Relaxed structures: InAl3O6

One point defect at a time was put into InAl3O6: O vacancy (4-fold site); Al vacancy (site 2 of 3). The perfect cell has 40 atoms. Its lattice was held, and the atoms relaxed.

InAl3O6 (R3), relaxed in r2SCAN (VASP):
{"group": "R3", "cell": {"a": 4.952, "c": 13.307}, "sites": [["Al", "3a", 0, 0, 0.1495], ["Al", "3a", 0, 0, 0.3549], ["Al", "3a", 0, 0, 0.847], ["In", "3a", 0, 0, 0.6327], ["O", "9b", 0.0204, 0.3425, 0.4229], ["O", "9b", 0.0724, 0.7154, 0.9158]]}

A neutral O vacancy (4-fold site) in InAl3O6 (R3), 40-atom cell, relaxed in r2SCAN (VASP):
39
Lattice="0 -5.7186 -4.4356 -4.9524 2.8593 -4.4356 4.9524 2.8593 -4.4356" pbc="T T T"
Al -0.021 0.009 -11.323
O 0.562 -1.317 -9.999
O -1.394 0.224 -9.987
O 0.918 1.148 -9.984
In -2.458 -1.425 -9.385
In 2.52 -1.456 -9.291
In -0.003 2.882 -9.319
Al 0.029 -0.003 -8.597
O -3.245 -2.785 -7.687
O 1.735 -2.825 -7.659
O -0.888 -1.409 -7.714
O 4.076 -1.361 -7.667
O 1.651 -0.096 -7.671
O -0.735 1.468 -7.683
O 1.619 2.906 -7.691
O -0.834 4.191 -7.666
O -3.227 -0.074 -7.623
Al 0.017 -2.867 -6.858
Al 2.488 1.414 -6.856
Al -2.476 1.514 -6.944
Al -2.476 -1.486 -6.529
Al 0.04 2.856 -6.456
Al 2.449 -1.413 -6.437
O -1.422 -2.651 -5.557
O 1.045 1.594 -5.551
O 0.534 -4.197 -5.534
O 0.875 -1.723 -5.516
O 3.001 0.087 -5.529
O -3.779 1.576 -5.539
O -1.563 2.52 -5.549
O 3.387 2.526 -5.548
In -0.423 -0.011 -5.18
Al 2.395 1.383 -4.163
Al 0.034 -2.816 -4.126
Al -2.47 1.498 -4.06
O -0.734 -1.413 -3.199
O 1.566 0.06 -3.208
O -0.85 1.373 -3.188
Al 0.007 -0.002 -2.107

A neutral Al vacancy (site 2 of 3) in InAl3O6 (R3), 40-atom cell, spin-polarized, relaxed in r2SCAN (VASP):
{"group": "R3", "cell": {"a": 9.905, "c": 13.307}, "sites": [["Al", "3a", 0, 0, 0.3383], ["Al", "3a", 0, 0, 0.8491], ["Al", "9b", 0.0002, 0.5005, 0.149], ["Al", "9b", 0.0022, 0.4979, 0.8482], ["Al", "9b", 0.0056, 0.5005, 0.3529], ["In", "3a", 0, 0, 0.6323], ["In", "9b", 0.1681, 0.8313, 0.9601], ["O", "9b", 0.0004, 0.3248, 0.092], ["O", "9b", 0.0039, 0.8451, 0.757], ["O", "9b", 0.0104, 0.8001, 0.0876], ["O", "9b", 0.0127, 0.7058, 0.5821], ["O", "9b", 0.0129, 0.2023, 0.5822], ["O", "9b", 0.0327, 0.1659, 0.2564], ["O", "9b", 0.1707, 0.1594, 0.4234], ["O", "9b", 0.1777, 0.0371, 0.9195]]}

A neutral Al vacancy (site 2 of 3) in InAl3O6 (R3), 40-atom cell, spin-polarized, relaxed in PBEsol (GPAW):
{"group": "R3", "cell": {"a": 9.949, "c": 13.35}, "sites": [["Al", "3a", 0, 0, 0.3445], ["Al", "3a", 0, 0, 0.8474], ["Al", "9b", 0.0033, 0.5013, 0.3543], ["Al", "9b", 0.0044, 0.5007, 0.8461], ["Al", "9b", 0.1665, 0.3335, 0.4821], ["In", "3a", 0, 0, 0.6314], ["In", "9b", 0.0002, 0.5017, 0.6297], ["O", "9b", 0.0021, 0.3251, 0.0913], ["O", "9b", 0.0032, 0.8455, 0.7558], ["O", "9b", 0.0108, 0.8036, 0.0864], ["O", "9b", 0.0118, 0.202, 0.5824], ["O", "9b", 0.0123, 0.7049, 0.5813], ["O", "9b", 0.0298, 0.164, 0.2584], ["O", "9b", 0.1673, 0.1577, 0.4235], ["O", "9b", 0.1786, 0.0364, 0.9178]]}
